Relaxed structures: Li2La2Ti3O10

Biaxial strain was applied to Li2La2Ti3O10 in the (110) plane. Positive strain is tensile. Indices refer to the conventional cell of the ordered crystal (I4/mmm). The atoms and the rest of the lattice relaxed, so that the only stress is the imposed one.

Li2La2Ti3O10 (I4/mmm), -2% biaxial strain in the (110) plane, relaxed in PBEsol (VASP):
{"group": "Fmmm", "cell": {"a": 5.317, "b": 5.496, "c": 25.724}, "sites": [["La", "8i", 0, 0, 0.4179], ["Li", "8f", 0.25, 0.25, 0.25], ["O", "8e", 0.25, 0.25, 0], ["O", "8i", 0, 0, 0.0742], ["O", "8i", 0, 0, 0.2286], ["O", "16j", 0.25, 0.25, 0.1448], ["Ti", "4a", 0, 0, 0], ["Ti", "8i", 0, 0, 0.16]]}

Li2La2Ti3O10 (I4/mmm), -1% biaxial strain in the (110) plane, relaxed in PBEsol (VASP):
{"group": "Fmmm", "cell": {"a": 5.371, "b": 5.46, "c": 25.986}, "sites": [["La", "8i", 0, 0, 0.4184], ["Li", "8f", 0.25, 0.25, 0.25], ["O", "8e", 0.25, 0.25, 0], ["O", "8i", 0, 0, 0.0737], ["O", "8i", 0, 0, 0.2271], ["O", "16j", 0.25, 0.25, 0.1438], ["Ti", "4a", 0, 0, 0], ["Ti", "8i", 0, 0, 0.1591]]}

Li2La2Ti3O10 (I4/mmm), +1% biaxial strain in the (110) plane, relaxed in PBEsol (VASP):
{"group": "Fmmm", "cell": {"a": 5.391, "b": 5.479, "c": 26.511}, "sites": [["La", "8i", 0, 0, 0.4193], ["Li", "8f", 0.25, 0.25, 0.25], ["O", "8e", 0.25, 0.25, 0], ["O", "8i", 0, 0, 0.0726], ["O", "8i", 0, 0, 0.2244], ["O", "16j", 0.25, 0.25, 0.142], ["Ti", "4a", 0, 0, 0], ["Ti", "8i", 0, 0, 0.1573]]}

Li2La2Ti3O10 (I4/mmm), +2% biaxial strain in the (110) plane, relaxed in PBEsol (VASP):
{"group": "Fmmm", "cell": {"a": 5.358, "b": 5.534, "c": 26.774}, "sites": [["La", "8i", 0, 0, 0.4196], ["Li", "8f", 0.25, 0.25, 0.25], ["O", "8e", 0.25, 0.25, 0], ["O", "8i", 0, 0, 0.0721], ["O", "8i", 0, 0, 0.2231], ["O", "16j", 0.25, 0.25, 0.1412], ["Ti", "4a", 0, 0, 0], ["Ti", "8i", 0, 0, 0.1565]]}

Li2La2Ti3O10 (I4/mmm), +2% biaxial strain in the (110) plane, other dimensions held, relaxed in PBEsol (VASP):
{"group": "Fmmm", "cell": {"a": 5.425, "b": 5.534, "c": 26.774}, "sites": [["La", "8i", 0, 0, 0.4197], ["Li", "8f", 0.25, 0.25, 0.25], ["O", "8e", 0.25, 0.25, 0], ["O", "8i", 0, 0, 0.072], ["O", "8i", 0, 0, 0.2226], ["O", "16j", 0.25, 0.25, 0.1408], ["Ti", "4a", 0, 0, 0], ["Ti", "8i", 0, 0, 0.1559]]}
